Monoclinic KNa2N9 from first principles

This crystal was modelled from NaN3 (C2/m) by replacing 33.3% of the Na by K in an ordered pattern.

PBEsol: plane-wave DFT (VASP), gave the structure
HSE06@PBE: hybrid DFT (GPAW), at the PBEsol geometry
PET-OMat-S: machine-learned potential, relaxed for itself
r2SCAN+rVV10: meta-GGA DFT (VASP), at the PBEsol geometry

Computing times, on virtual CPUs of a shared AMD EPYC server
Method | k-points | One run
PBEsol (VASP) | 5×5×5 | not given
r2SCAN+rVV10 (VASP) | 5×5×5 | not given
HSE06@PBE (GPAW) | 3×3×3 | 3 min on 4 CPUs
PET-OMat-S | n/a | under 1 s on 1 CPU
One run is the wall time to compute the 12-atom cell from scratch, at fixed geometry with those k-points, plus any analysis of its bands, orbitals and charges, which differs between methods.

The crystal is monoclinic, C2/m (No. 12), with a = 6.574 Å, b = 11.416 Å, c = 5.577 Å, β = 112.4°. Its sites are N 4i (0.456, 0, 0.273), 8j (0.404, 0.3155, 0.272), 2d (0, 1/2, 1/2), 4h (0, 0.1846, 1/2); K 2a (0, 0, 0); Na 4g (0, 0.3345, 0). K has 6 N at 2.80 to 2.81 Å; Na has 6 N at 2.51 to 2.52 Å.

Band gap (eV): PBEsol gives 4.10, HSE06@PBE gives 5.40, r2SCAN+rVV10 gives 4.51
Formation energy (eV/atom): PBEsol gives −0.204, PET-OMat-S gives −0.214
Volume per atom (Å³): PBEsol gives 16.12, PET-OMat-S gives 16.97
Mean static permittivity: PBEsol gives 4.9
Bulk modulus (GPa): PBEsol gives 23, PET-OMat-S gives 22
Harmonic-mean electron mass (m_e): PBEsol gives 1.221
Harmonic-mean hole mass (m_e): PBEsol gives 2.31
Long-wavelength refractive index: PBEsol gives 1.53

In PBEsol the gap is indirect; the valence edge is mainly N p; the conduction edge is mainly N p. Local-orbital LDA in the program CP2K disagrees on the volume per atom, giving 14.37 Å³.

At 0 K, PBEsol finds no imaginary vibration at the zone centre. Its PBEsol energy of mixing from NaN3 and KN3 in the C2/m structure is +4 meV/atom.